Tetragonal HfFePd6 from first principles

HfFePd6 was built from TiPd3 (Pm-3m) by making a 2 + 2 superlattice of Ti and Hf (001) planes, then replacing Ti by Fe.

Structure relaxed by r2SCAN in a DFT program. Also run on that structure: the hybrid HSE06. Relaxed separately: PBEsol and the machine-learned potential PET-OMat-S.

Computing times, on virtual CPUs of a shared AMD EPYC server
Method | k-points | One run
r2SCAN | 8×8×2 | 2.6 min on 2 CPUs
PBEsol | 8×8×2 | 1.8 min on 2 CPUs
r2SCAN (second run) | 8×8×2 | 1.9 min on 6 CPUs
HSE06 | 8×8×2 | 2.3 min on 16 CPUs
HSE03 | 8×8×2 | 2.5 min on 16 CPUs
PET-OMat-S | n/a | under 1 s on 1 CPU
One run is the wall time to compute the 16-atom cell from scratch, at fixed geometry with those k-points, plus any analysis of its bands, orbitals and charges, which differs between methods.

HSE06 tends to make a metal's bands too wide and its moments too large, so a GGA is often nearer to measurement. The density of states is a broadened average over interpolated bands, and can be 20% or more from the value at the Fermi level itself. Bulk HfFePd6 was computed with parallel spins. At its relaxed geometry under PBEsol, one antiparallel start ends about 30 meV per magnetic atom lower, so the moment, gap and stability given are not the ground state's. A review of the runs doubts the density of states, as the average over energy may be far from the value at the Fermi level itself, and can even change the other way.

data_HfFePd6
_symmetry_space_group_name_H-M 'P4/mmm'
_symmetry_Int_Tables_number 123
_cell_length_a 3.936
_cell_length_b 3.936
_cell_length_c 15.621
_cell_angle_alpha 90
_cell_angle_beta 90
_cell_angle_gamma 90
loop_
_atom_site_label
_atom_site_fract_x
_atom_site_fract_y
_atom_site_fract_z
Hf1 0 0 0.131
Fe1 0 0 0.3811
Pd1 0 0.5 0
Pd2 0 0.5 0.2561
Pd3 0 0.5 0.5
Pd4 0.5 0.5 0.1276
Pd5 0.5 0.5 0.378

At 0 K, PET-OMat-S finds no imaginary vibration in a supercell of 64 atoms.

Property | r2SCAN | HSE06 | PBEsol | PET-OMat-S
Formation energy (eV/atom) | −0.523 | n/a | −0.482 | −0.495
Spin moment per atom (μB) | 0.55 | 0.56 | 0.54 | n/a
Volume per atom (Å³) | 15.12 | n/a | 14.79 | 15.42
Bulk modulus (GPa) | n/a | n/a | n/a | 167
Density of states within 0.4 eV of E_F (states/eV per atom) | 0.48 | 0.25 | 0.67 | n/a

It has no band gap in r2SCAN, and the states at the Fermi level are mainly Pd d and Fe d. It has none in HSE06 or HSE03 either.